Computed properties of Mg2CdWTe6 (Pmmn)

This crystal was derived from Sr2CdWO6 (I4/m) by relaxing it anew from a structure of space group Pmm2, then replacing Sr by Mg, then replacing O by Te, then relaxing it anew from a structure of space group Pmm2.

Our DFT code relaxed the cell in PBEsol, with our DFT code's soft PAW datasets, plane waves to 420 eV, Gaussian smearing of 0.1 eV. A copy was also relaxed with the machine-learned potential PET-OMAD-S.

Computing times, on virtual CPUs of a shared Intel Xeon (Granite Rapids) server
Method | k-points | One run
PBEsol (our DFT code) | 4×3×4 | 5.3 min on 2 CPUs
SCAN (VASP) | 4×3×4 | not given
PET-OMAD-S | n/a | under 1 s on 1 CPU
One run is the wall time to compute the 20-atom cell from scratch, at fixed geometry with those k-points, plus any analysis of its bands, orbitals and charges, which differs between methods.

An atom moved by 1.6 Å as the cell relaxed, so its bonds may not be those that it was built with. The cell relaxed into a higher symmetry, space group 59. The cell's proportions changed by 45% as it relaxed. A machine-learned potential finds that this structure, once disturbed, distorts and gains at least 45 meV per atom. The density of states is a broadened average over interpolated bands, and can be 20% or more from the value at the Fermi level itself.

The crystal is orthorhombic (Pmmn). Its primitive cell in POSCAR format:
Mg2CdWTe6
1.0
8.9115 0 0
0 8.7244 0
0 0 8.1185
Te Mg Cd W
12 4 2 2
Direct
0.3276 0.5 0.0978
0.2208 0.5 0.5402
0 0.2947 0.0913
0 0.7053 0.0913
0.5 0.7948 0.4467
0.1724 0 0.4402
0.6724 0.5 0.0978
0.8276 0 0.4402
0.7208 0 0.9979
0.7792 0.5 0.5402
0.5 0.2052 0.4467
0.2792 0 0.9979
0 0.2859 0.4415
0.5 0.2141 0.0965
0 0.7141 0.4415
0.5 0.7859 0.0965
0.5 0 0.7313
0 0.5 0.8067
0 0 0.1561
0.5 0.5 0.3819

At 0 K, PET-OMAD-S finds a vibration that is very soft or unstable.

Formation energy (eV/atom): PBEsol gives −0.081, PET-OMAD-S gives −0.087
Volume per atom (Å³): PBEsol gives 31.56, PET-OMAD-S gives 31.74
Density of states within 0.4 eV of E_F (states/eV per atom): PBEsol gives 0.51

It has no band gap in PBEsol, and the states at the Fermi level are mainly W d and Te p.